Ga2YB2N5 (R3m)

This crystal was modelled from Ga2AlB2N5 (R3m; itself made from BN by substitution) by replacing Al by Y.

How was it computed?
We optimised the atoms and lattice with plane-wave r2SCAN in VASP, keeping the symmetry. We then ran the hybrid HSE06 (VASP) on the result. For comparison we relaxed it with PBEsol (VASP).

Computing times, on virtual CPUs of a shared AMD EPYC server
Method | k-points | One run
r2SCAN (VASP) | 9×9×9 | 4.5 min on 2 CPUs
PBEsol (VASP) | 9×9×9 | 4.3 min on 1 CPU
SCAN (VASP) | 9×9×9 | 2.1 min on 6 CPUs
TM (VASP) | 9×9×9 | 6.3 min on 4 CPUs
HSE06 (VASP) | 5×5×5 | 31 min on 16 CPUs
One run is the wall time to compute the 10-atom cell from scratch, at fixed geometry with those k-points, plus any analysis of its bands, orbitals and charges, which differs between methods.

A machine-learned potential finds that this structure, once disturbed, distorts and gains at least 325 meV per atom. Optical values are for the mean permittivity over polarisations, from direct transitions, broadened by 0.1 eV or more, and lack excitons, local fields and phonons. They have a k-mesh of their own, which can leave them a few per cent off. For HSE06 they come from the transitions of r2SCAN, all moved by the difference between the direct gaps, which can jump by a few tenths of an eV where that gap changes its k-point or its bands. The onset of absorption is not the band gap. In tests on known crystals, it was typically 23% too low in PBEsol and 8% too low in r2SCAN, but 9% too high with the hybrid HSE06. They have a k-mesh of their own (12×12×12), which can leave them a few per cent off. In tests on transparent crystals, the index at 589 nm was typically 11% too high in PBEsol and 6% too high in r2SCAN, and 3 or 4% off with the hybrid HSE06.

Where are the atoms?
The crystal is trigonal (R3m). Its primitive cell in extended XYZ format, in Å:
10
Lattice="-3.0598 0 0 1.5299 -2.6498 0 1.5299 0.8833 12.7286" pbc="T T T"
B 1.53 -0.883 10.578
B -1.53 -0.883 2.521
N 1.53 -0.883 12.075
N 0 0 10.049
N 0 -1.767 6.634
N -1.53 -0.883 4.019
N 0 0 2.003
Y 0 0 7.777
Ga 0 0 0.066
Ga 0 -1.767 4.74

What is known of its stability?
At 0 K, the machine-learned potential PET-MAD-S 1.6 finds it unstable, with imaginary vibration at the zone centre (down to 86i cm⁻¹).

What does the calculation predict?
Property | Method and value
Band gap (eV) | r2SCAN gives 1.89, HSE06 gives 2.54, PBEsol gives 1.54
Formation energy (eV/atom) | r2SCAN gives −0.505, PBEsol gives −0.498
Volume per atom (Å³) | r2SCAN gives 10.32, PBEsol gives 10.17
Onset of strong absorption (10 per μm), in eV | HSE06 gives 3.41
Reflectance at 589 nm (%) | r2SCAN gives 21.4, HSE06 gives 19.0, PBEsol gives 25.1
Refractive index at 589 nm | r2SCAN gives 2.71, HSE06 gives 2.54, PBEsol gives 3.00

In r2SCAN the gap is nearly direct; the valence edge is mainly N p.